Relaxed structures: TaMoS4

Biaxial strain was applied to TaMoS4 in the (0001) plane. Positive strain is tensile. The atoms and the rest of the lattice relaxed, so that the only stress is the imposed one.

TaMoS4 (P-6m2), +1% biaxial strain in the (0001) plane, relaxed in PBE+D3(BJ) (VASP):
{"group": "P-6m2", "cell": {"a": 3.258, "c": 11.973}, "sites": [["Mo", "1b", 0, 0, 0.5], ["S", "2g", 0, 0, 0.1321], ["S", "2h", "1/3", "2/3", 0.3724], ["Ta", "1c", "1/3", "2/3", 0]]}

TaMoS4 (P-6m2), +2% biaxial strain in the (0001) plane, relaxed in PBE+D3(BJ) (VASP):
{"group": "P-6m2", "cell": {"a": 3.29, "c": 11.947}, "sites": [["Mo", "1b", 0, 0, 0.5], ["S", "2g", 0, 0, 0.1314], ["S", "2h", "1/3", "2/3", 0.373], ["Ta", "1c", "1/3", "2/3", 0]]}
